Relaxed structures: TiSi3C4

In TiSi3C4, every Ti atom was replaced by Zr or Hf. Each began in the structure of TiSi3C4, and the atoms and the lattice relaxed within its symmetry.

TiSi3C4 (Amm2), relaxed in WC (GPAW):
{"group": "Amm2", "cell": {"a": 3.131, "b": 6.316, "c": 8.918}, "sites": [["C", "2b", 0.5, 0, 0.5108], ["C", "2b", 0.5, 0, 0.9999], ["C", "4d", 0, 0.2392, 0.7452], ["Si", "2a", 0, 0, 0.8743], ["Si", "4e", 0.5, 0.2497, 0.1252], ["Ti", "2a", 0, 0, 0.3743]]}

HfSi3C4 (Amm2), relaxed in WC (GPAW):
{"group": "Amm2", "cell": {"a": 3.191, "b": 6.478, "c": 9.088}, "sites": [["C", "2b", 0.5, 0, 0.0003], ["C", "2b", 0.5, 0, 0.5187], ["C", "4d", 0, 0.2306, 0.7419], ["Hf", "2a", 0, 0, 0.3729], ["Si", "2a", 0, 0, 0.8729], ["Si", "4e", 0.5, 0.2467, 0.6256]]}

HfSi3C4 (Amm2), held on the lattice of TiSi3C4, relaxed in r2SCAN (VASP):
{"group": "Amm2", "cell": {"a": 3.132, "b": 6.315, "c": 8.92}, "sites": [["C", "2b", 0.5, 0, 0.0001], ["C", "2b", 0.5, 0, 0.5195], ["C", "4d", 0, 0.2304, 0.7412], ["Hf", "2a", 0, 0, 0.3737], ["Si", "2a", 0, 0, 0.8729], ["Si", "4e", 0.5, 0.2473, 0.6257]]}

HfSi3C4 (Amm2), held on the lattice of TiSi3C4, relaxed in PBEsol (Quantum ESPRESSO):
{"group": "Amm2", "cell": {"a": 3.125, "b": 6.305, "c": 8.902}, "sites": [["C", "2b", 0.5, 0, 0.0001], ["C", "2b", 0.5, 0, 0.5202], ["C", "4d", 0, 0.2297, 0.741], ["Hf", "2a", 0, 0, 0.3734], ["Si", "2a", 0, 0, 0.8733], ["Si", "4e", 0.5, 0.2485, 0.6256]]}
